Trigonal Mo2B from first principles

This crystal was modelled from Mo2C (P-31m) by replacing C by B.

Method
Structure relaxed by r2SCAN in the program VASP. Also run on that structure: the hybrid HSE06 (VASP). Relaxed separately: PBEsol (GPAW) and the machine-learned potential SevenNet-l3i5.

Computing times, on virtual CPUs of a shared Intel Xeon server
Method | k-points | One run
r2SCAN (VASP) | 7×7×7 | not given
r2SCAN (GPAW) | 7×7×7 | 2.9 min on 4 CPUs
PBEsol (GPAW) | 7×7×7 | 2.1 min on 2 CPUs
LAK (VASP) | 7×7×7 | not given
HSE06 (VASP) | 6×6×6 | not given
SevenNet-l3i5 | n/a | under 1 s on 1 CPU
PBEsol+DMFT (w2dynamics) | 8×8×8 | not given
One run is the wall time to compute the 9-atom cell from scratch, at fixed geometry with those k-points, plus any analysis of its bands, orbitals and charges, which differs between methods. HSE06 (VASP) takes its exact exchange from every second k-point along each axis. DMFT's k-points and times are for primitive cells, which can have fewer atoms, and one run covers its bands and all the iterations of its loop.

HSE06 tends to make a metal's bands too wide and its moments too large, so a GGA is often nearer to measurement. The density of states is a broadened average over interpolated bands, and can be 20% or more from the value at the Fermi level itself.

Structure
data_Mo2B
_symmetry_space_group_name_H-M 'P-31m'
_symmetry_Int_Tables_number 162
_cell_length_a 5.34
_cell_length_b 5.34
_cell_length_c 4.773
_cell_angle_alpha 90
_cell_angle_beta 90
_cell_angle_gamma 120
loop_
_atom_site_label
_atom_site_fract_x
_atom_site_fract_y
_atom_site_fract_z
B1 0 0 0
B2 0.3333 0.6667 0.5
Mo1 0 0.3449 0.2373

Stability
At 0 K, PBEsol finds no imaginary vibration at the zone centre.

Properties
Property | r2SCAN | HSE06 | PBEsol | SevenNet-l3i5
Formation energy (eV/atom) | −0.127 | n/a | −0.137 | −0.222
Volume per atom (Å³) | 13.10 | n/a | 12.83 | 12.98
Bulk modulus (GPa) | n/a | n/a | n/a | 293
Density of states at E_F (states/eV per atom) | 0.50 | 0.35 | 0.53 | n/a
Highest phonon at Γ (cm⁻¹) | n/a | n/a | 718 | 721

It has no band gap in r2SCAN, and the states at the Fermi level are mainly Mo d. It has none in HSE06 either. Dynamical mean-field theory (PBEsol+DMFT in w2dynamics; U = 3.2 eV and J = 0.53 eV on Mo d) describes the paramagnet at 600 K. Such results depend on U and J. The paramagnet is a Fermi liquid. It has a mass enhancement of 1.1 and no large unscreened d moment.

Experiment
A sample of this composition has been made, with a cell that fits I4/mcm (quoted by Escamilla et al., 2016).